Relaxed structures: NaHgSbS4

In NaHgSbS4, every S atom was replaced by O, Se or Te. Each began in the structure of NaHgSbS4, and the atoms and the lattice relaxed within its symmetry.

NaHgSbS4 (I-4), relaxed in HSE06 (our DFT code):
{"group": "I-4", "cell": {"a": 6.513, "c": 9.905}, "sites": [["Hg", "2b", 0, 0, 0.5], ["Na", "2a", 0, 0, 0], ["S", "8g", 0.2073, 0.2654, 0.6339], ["Sb", "2d", 0, 0.5, 0.75]]}

NaHgSbS4 (I-4), relaxed in HSE12s (our DFT code):
{"group": "I-4", "cell": {"a": 6.507, "c": 9.882}, "sites": [["Hg", "2b", 0, 0, 0.5], ["Na", "2a", 0, 0, 0], ["S", "8g", 0.2066, 0.2665, 0.6335], ["Sb", "2d", 0, 0.5, 0.75]]}

NaHgSbS4 (I-4), relaxed in LDA (SIESTA):
{"group": "I-4", "cell": {"a": 6.328, "c": 9.282}, "sites": [["Hg", "2b", 0, 0, 0.5], ["Na", "2a", 0, 0, 0], ["S", "8g", 0.2312, 0.2457, 0.6452], ["Sb", "2d", 0, 0.5, 0.75]]}

NaHgSbO4 (I-4), relaxed in PBEsol (our DFT code):
{"group": "I-4", "cell": {"a": 5.758, "c": 7.803}, "sites": [["Hg", "2b", 0, 0, 0.5], ["Na", "2a", 0, 0, 0], ["O", "8g", 0.1908, 0.2996, 0.6186], ["Sb", "2d", 0, 0.5, 0.75]]}

NaHgSbO4 (I-4), relaxed in HSE06 (our DFT code) (doubtful: it relaxed to a cell whose proportions differ from the given one's by over 8%):
{"group": "I-4", "cell": {"a": 5.669, "c": 8.276}, "sites": [["Hg", "2b", 0, 0, 0.5], ["Na", "2a", 0, 0, 0], ["O", "8g", 0.1867, 0.3009, 0.6221], ["Sb", "2d", 0, 0.5, 0.75]]}

NaHgSbO4 (I-4), relaxed in HSE12s (our DFT code) (doubtful: it relaxed to a cell whose proportions differ from the given one's by over 8%):
{"group": "I-4", "cell": {"a": 5.632, "c": 8.29}, "sites": [["Hg", "2b", 0, 0, 0.5], ["Na", "2a", 0, 0, 0], ["O", "8g", 0.1854, 0.3014, 0.6221], ["Sb", "2d", 0, 0.5, 0.75]]}

NaHgSbSe4 (I-4), relaxed in PBEsol (our DFT code):
{"group": "I-4", "cell": {"a": 6.634, "c": 10.197}, "sites": [["Hg", "2b", 0, 0, 0.5], ["Na", "2a", 0, 0, 0], ["Sb", "2d", 0, 0.5, 0.75], ["Se", "8g", 0.2247, 0.2458, 0.6423]]}

NaHgSbSe4 (I-4), relaxed in HSE06 (our DFT code):
{"group": "I-4", "cell": {"a": 6.737, "c": 10.433}, "sites": [["Hg", "2b", 0, 0, 0.5], ["Na", "2a", 0, 0, 0], ["Sb", "2d", 0, 0.5, 0.75], ["Se", "8g", 0.2157, 0.2561, 0.6373]]}

NaHgSbSe4 (I-4), relaxed in HSE12s (our DFT code):
{"group": "I-4", "cell": {"a": 6.734, "c": 10.407}, "sites": [["Hg", "2b", 0, 0, 0.5], ["Na", "2a", 0, 0, 0], ["Sb", "2d", 0, 0.5, 0.75], ["Se", "8g", 0.2149, 0.2571, 0.6369]]}

NaHgSbTe4 (I-4), unstable to distortion according to a learned potential, relaxed in PBEsol (our DFT code):
{"group": "I-4", "cell": {"a": 7.019, "c": 10.711}, "sites": [["Hg", "2b", 0, 0, 0.5], ["Na", "2a", 0, 0, 0], ["Sb", "2d", 0, 0.5, 0.75], ["Te", "8g", 0.2302, 0.7641, 0.3527]]}

NaHgSbTe4 (I-4), unstable to distortion according to a learned potential, relaxed in HSE06 (our DFT code):
{"group": "I-4", "cell": {"a": 7.18, "c": 11.179}, "sites": [["Hg", "2b", 0, 0, 0.5], ["Na", "2a", 0, 0, 0], ["Sb", "2d", 0, 0.5, 0.75], ["Te", "8g", 0.2213, 0.246, 0.6382]]}

NaHgSbTe4 (I-4), unstable to distortion according to a learned potential, relaxed in HSE12s (our DFT code):
{"group": "I-4", "cell": {"a": 7.178, "c": 11.164}, "sites": [["Hg", "2b", 0, 0, 0.5], ["Na", "2a", 0, 0, 0], ["Sb", "2d", 0, 0.5, 0.75], ["Te", "8g", 0.2208, 0.2466, 0.6381]]}

NaHgSbTe4 (I-4), unstable to distortion according to a learned potential, relaxed in LDA (SIESTA):
{"group": "I-4", "cell": {"a": 6.958, "c": 9.851}, "sites": [["Hg", "2b", 0, 0, 0.5], ["Na", "2a", 0, 0, 0], ["Sb", "2d", 0, 0.5, 0.75], ["Te", "8g", 0.2178, 0.7464, 0.3433]]}

NaHgSbSe4 (I-4), held on the lattice of NaHgSbS4, relaxed in r2SCAN (our DFT code):
{"group": "I-4", "cell": {"a": 6.544, "c": 9.639}, "sites": [["Hg", "2b", 0, 0, 0.5], ["Na", "2a", 0, 0, 0], ["Sb", "2d", 0, 0.5, 0.75], ["Se", "8g", 0.2363, 0.2423, 0.6475]]}

NaHgSbSe4 (I-4), held on the lattice of NaHgSbS4, relaxed in PBEsol (our DFT code):
{"group": "I-4", "cell": {"a": 6.464, "c": 9.659}, "sites": [["Hg", "2b", 0, 0, 0.5], ["Na", "2a", 0, 0, 0], ["Sb", "2d", 0, 0.5, 0.75], ["Se", "8g", 0.234, 0.7598, 0.3485]]}

NaHgSbSe4 (I-4), held on the lattice of NaHgSbS4, relaxed in HSE06 (our DFT code):
{"group": "I-4", "cell": {"a": 6.515, "c": 9.902}, "sites": [["Hg", "2b", 0, 0, 0.5], ["Na", "2a", 0, 0, 0], ["Sb", "2d", 0, 0.5, 0.75], ["Se", "8g", 0.2331, 0.2445, 0.6454]]}

NaHgSbSe4 (I-4), held on the lattice of NaHgSbS4, relaxed in HSE12s (our DFT code):
{"group": "I-4", "cell": {"a": 6.509, "c": 9.875}, "sites": [["Hg", "2b", 0, 0, 0.5], ["Na", "2a", 0, 0, 0], ["Sb", "2d", 0, 0.5, 0.75], ["Se", "8g", 0.2325, 0.2454, 0.6452]]}
